Relaxed structures: HfRu3B

In HfRu3B, every Hf atom was replaced by Zr, Nb or Lu. Each began in the structure of HfRu3B, and the atoms and the lattice relaxed within its symmetry.

HfRu3B (Pm-3m), relaxed in LDA (VASP):
{"group": "Pm-3m", "cell": {"a": 4.048}, "sites": [["B", "1b", 0.5, 0.5, 0.5], ["Hf", "1a", 0, 0, 0], ["Ru", "3c", 0, 0.5, 0.5]]}

HfRu3B (Pm-3m), relaxed in HISS+SOC (our DFT code):
{"group": "Pm-3m", "cell": {"a": 4.06}, "sites": [["B", "1b", 0.5, 0.5, 0.5], ["Hf", "1a", 0, 0, 0], ["Ru", "3c", 0, 0.5, 0.5]]}

HfRu3B (Pm-3m), relaxed in rev-vdW-DF2 (CP2K):
{"group": "Pm-3m", "cell": {"a": 4.095}, "sites": [["B", "1b", 0.5, 0.5, 0.5], ["Hf", "1a", 0, 0, 0], ["Ru", "3c", 0, 0.5, 0.5]]}

ZrRu3B (Pm-3m), relaxed in mBEEF (VASP):
{"group": "Pm-3m", "cell": {"a": 4.083}, "sites": [["B", "1b", 0.5, 0.5, 0.5], ["Ru", "3c", 0, 0.5, 0.5], ["Zr", "1a", 0, 0, 0]]}

ZrRu3B (Pm-3m), relaxed in MS2 (GPAW):
{"group": "Pm-3m", "cell": {"a": 4.092}, "sites": [["B", "1b", 0.5, 0.5, 0.5], ["Ru", "3c", 0, 0.5, 0.5], ["Zr", "1a", 0, 0, 0]]}

ZrRu3B (Pm-3m), relaxed in HSE06 (our DFT code):
{"group": "Pm-3m", "cell": {"a": 4.081}, "sites": [["B", "1b", 0.5, 0.5, 0.5], ["Ru", "3c", 0, 0.5, 0.5], ["Zr", "1a", 0, 0, 0]]}

ZrRu3B (Pm-3m), relaxed in HISS+SOC (our DFT code):
{"group": "Pm-3m", "cell": {"a": 4.069}, "sites": [["B", "1b", 0.5, 0.5, 0.5], ["Ru", "3c", 0, 0.5, 0.5], ["Zr", "1a", 0, 0, 0]]}

ZrRu3B (Pm-3m), relaxed in rev-vdW-DF2 (CP2K):
{"group": "Pm-3m", "cell": {"a": 4.109}, "sites": [["B", "1b", 0.5, 0.5, 0.5], ["Ru", "3c", 0, 0.5, 0.5], ["Zr", "1a", 0, 0, 0]]}

NbRu3B (Pm-3m), relaxed in PBEsol (our DFT code):
{"group": "Pm-3m", "cell": {"a": 4.03}, "sites": [["B", "1b", 0.5, 0.5, 0.5], ["Nb", "1a", 0, 0, 0], ["Ru", "3c", 0, 0.5, 0.5]]}

NbRu3B (Pm-3m), relaxed in mBEEF (VASP):
{"group": "Pm-3m", "cell": {"a": 4.024}, "sites": [["B", "1b", 0.5, 0.5, 0.5], ["Nb", "1a", 0, 0, 0], ["Ru", "3c", 0, 0.5, 0.5]]}

NbRu3B (Pm-3m), relaxed in MS2 (GPAW):
{"group": "Pm-3m", "cell": {"a": 4.036}, "sites": [["B", "1b", 0.5, 0.5, 0.5], ["Nb", "1a", 0, 0, 0], ["Ru", "3c", 0, 0.5, 0.5]]}

NbRu3B (Pm-3m), relaxed in HSE06 (our DFT code):
{"group": "Pm-3m", "cell": {"a": 4.023}, "sites": [["B", "1b", 0.5, 0.5, 0.5], ["Nb", "1a", 0, 0, 0], ["Ru", "3c", 0, 0.5, 0.5]]}

NbRu3B (Pm-3m), relaxed in HISS+SOC (our DFT code):
{"group": "Pm-3m", "cell": {"a": 4.008}, "sites": [["B", "1b", 0.5, 0.5, 0.5], ["Nb", "1a", 0, 0, 0], ["Ru", "3c", 0, 0.5, 0.5]]}

NbRu3B (Pm-3m), relaxed in rev-vdW-DF2 (CP2K):
{"group": "Pm-3m", "cell": {"a": 4.058}, "sites": [["B", "1b", 0.5, 0.5, 0.5], ["Nb", "1a", 0, 0, 0], ["Ru", "3c", 0, 0.5, 0.5]]}

LuRu3B (Pm-3m), relaxed in PBEsol (our DFT code):
{"group": "Pm-3m", "cell": {"a": 4.125}, "sites": [["B", "1b", 0.5, 0.5, 0.5], ["Lu", "1a", 0, 0, 0], ["Ru", "3c", 0, 0.5, 0.5]]}

LuRu3B (Pm-3m), relaxed in LDA (VASP):
{"group": "Pm-3m", "cell": {"a": 4.101}, "sites": [["B", "1b", 0.5, 0.5, 0.5], ["Lu", "1a", 0, 0, 0], ["Ru", "3c", 0, 0.5, 0.5]]}

LuRu3B (Pm-3m), relaxed in mBEEF (VASP):
{"group": "Pm-3m", "cell": {"a": 4.135}, "sites": [["B", "1b", 0.5, 0.5, 0.5], ["Lu", "1a", 0, 0, 0], ["Ru", "3c", 0, 0.5, 0.5]]}

LuRu3B (Pm-3m), relaxed in MS2 (GPAW):
{"group": "Pm-3m", "cell": {"a": 4.132}, "sites": [["B", "1b", 0.5, 0.5, 0.5], ["Lu", "1a", 0, 0, 0], ["Ru", "3c", 0, 0.5, 0.5]]}

LuRu3B (Pm-3m), relaxed in HSE06 (our DFT code):
{"group": "Pm-3m", "cell": {"a": 4.136}, "sites": [["B", "1b", 0.5, 0.5, 0.5], ["Lu", "1a", 0, 0, 0], ["Ru", "3c", 0, 0.5, 0.5]]}

LuRu3B (Pm-3m), relaxed in HISS+SOC (our DFT code):
{"group": "Pm-3m", "cell": {"a": 4.123}, "sites": [["B", "1b", 0.5, 0.5, 0.5], ["Lu", "1a", 0, 0, 0], ["Ru", "3c", 0, 0.5, 0.5]]}

LuRu3B (Pm-3m), relaxed in rev-vdW-DF2 (CP2K):
{"group": "Pm-3m", "cell": {"a": 4.152}, "sites": [["B", "1b", 0.5, 0.5, 0.5], ["Lu", "1a", 0, 0, 0], ["Ru", "3c", 0, 0.5, 0.5]]}

LuRu3B (Pm-3m), held on the lattice of HfRu3B, relaxed in r2SCAN (our DFT code):
{"group": "Pm-3m", "cell": {"a": 4.091}, "sites": [["B", "1b", 0.5, 0.5, 0.5], ["Lu", "1a", 0, 0, 0], ["Ru", "3c", 0, 0.5, 0.5]]}

LuRu3B (Pm-3m), held on the lattice of HfRu3B, relaxed in PBEsol (our DFT code):
{"group": "Pm-3m", "cell": {"a": 4.071}, "sites": [["B", "1b", 0.5, 0.5, 0.5], ["Lu", "1a", 0, 0, 0], ["Ru", "3c", 0, 0.5, 0.5]]}

LuRu3B (Pm-3m), held on the lattice of HfRu3B, relaxed in mBEEF (VASP):
{"group": "Pm-3m", "cell": {"a": 4.063}, "sites": [["B", "1b", 0.5, 0.5, 0.5], ["Lu", "1a", 0, 0, 0], ["Ru", "3c", 0, 0.5, 0.5]]}

LuRu3B (Pm-3m), held on the lattice of HfRu3B, relaxed in MS2 (GPAW):
{"group": "Pm-3m", "cell": {"a": 4.077}, "sites": [["B", "1b", 0.5, 0.5, 0.5], ["Lu", "1a", 0, 0, 0], ["Ru", "3c", 0, 0.5, 0.5]]}

LuRu3B (Pm-3m), held on the lattice of HfRu3B, relaxed in HSE06 (our DFT code):
{"group": "Pm-3m", "cell": {"a": 4.075}, "sites": [["B", "1b", 0.5, 0.5, 0.5], ["Lu", "1a", 0, 0, 0], ["Ru", "3c", 0, 0.5, 0.5]]}

LuRu3B (Pm-3m), held on the lattice of HfRu3B, relaxed in HISS+SOC (our DFT code):
{"group": "Pm-3m", "cell": {"a": 4.061}, "sites": [["B", "1b", 0.5, 0.5, 0.5], ["Lu", "1a", 0, 0, 0], ["Ru", "3c", 0, 0.5, 0.5]]}

LuRu3B (Pm-3m), held on the lattice of HfRu3B, relaxed in rev-vdW-DF2 (CP2K):
{"group": "Pm-3m", "cell": {"a": 4.095}, "sites": [["B", "1b", 0.5, 0.5, 0.5], ["Lu", "1a", 0, 0, 0], ["Ru", "3c", 0, 0.5, 0.5]]}
